Relaxed structures: InGa2SbAs2

One point defect at a time was put into InGa2SbAs2: Sb vacancy; Ga-on-As antisite (next to 3 Ga and 1 In); H interstitial. The perfect cell has 24 atoms. Its lattice was held, and the atoms relaxed.

A neutral Sb vacancy in InGa2SbAs2 (P3m1), 24-atom cell, relaxed in PBEsol (VASP):
{"group": "P3m1", "cell": {"a": 8.433, "c": 10.342}, "sites": [["As", "1b", "1/3", "2/3", 0.756], ["As", "1c", "2/3", "1/3", 0.4156], ["As", "3d", 0.1692, 0.3384, 0.4049], ["As", "3d", 0.3282, 0.1641, 0.761], ["Ga", "1a", 0, 0, 0.3723], ["Ga", "1b", "1/3", "2/3", 0.9977], ["Ga", "3d", 0.2832, 0.1416, 0.0001], ["Ga", "3d", 0.504, 0.008, 0.3295], ["In", "1c", "2/3", "1/3", 0.6766], ["In", "3d", 0.1663, 0.3325, 0.6638], ["Sb", "3d", 0.5042, 0.0083, 0.0735]]}

A neutral Ga-on-As antisite (next to 3 Ga and 1 In) in InGa2SbAs2 (P3m1), 24-atom cell, relaxed in PBEsol (VASP):
{"group": "P3m1", "cell": {"a": 8.433, "c": 10.342}, "sites": [["As", "1c", "2/3", "1/3", 0.7518], ["As", "3d", 0.1655, 0.331, 0.7575], ["As", "3d", 0.5008, 0.0016, 0.409], ["Ga", "1a", 0, 0, 0.4026], ["Ga", "1b", "1/3", "2/3", 0.3419], ["Ga", "1c", "2/3", "1/3", 0.9862], ["Ga", "3d", 0.1658, 0.3316, 0.9937], ["Ga", "3d", 0.3294, 0.1647, 0.3463], ["In", "1a", 0, 0, 0.6586], ["In", "3d", 0.0031, 0.5016, 0.6643], ["Sb", "1b", "1/3", "2/3", 0.0846], ["Sb", "3d", 0.3365, 0.1682, 0.0873]]}

A neutral H interstitial in InGa2SbAs2 (P3m1), 24-atom cell, relaxed in PBEsol (VASP):
25
Lattice="8.4332 0 0 -4.2166 7.3034 0 0 0 10.342" pbc="T T T"
Sb -0.039 2.473 0.791
Sb 4.208 2.452 0.832
Sb -2.114 6.108 0.832
Sb 2.128 6.091 0.851
Ga -0.333 2.642 3.4
Ga 4.298 2.487 3.467
Ga -2.1 6.013 3.467
Ga 2.119 6.096 3.479
H 1.14 1.792 3.935
As 6.277 1.206 4.243
As -0.001 4.939 4.243
As 4.215 4.885 4.229
As 2.512 1 4.366
In 6.333 1.242 6.879
In -0.004 4.873 6.879
In 4.204 4.892 6.855
In 2.178 1.193 6.977
As 0.009 0.017 7.8
As 2.112 3.658 7.8
As 6.305 3.679 7.777
As 0.065 7.282 7.87
Ga -0.007 0.023 10.246
Ga 2.098 3.67 10.246
Ga 6.29 3.688 10.209
Ga 4.24 0.002 10.301
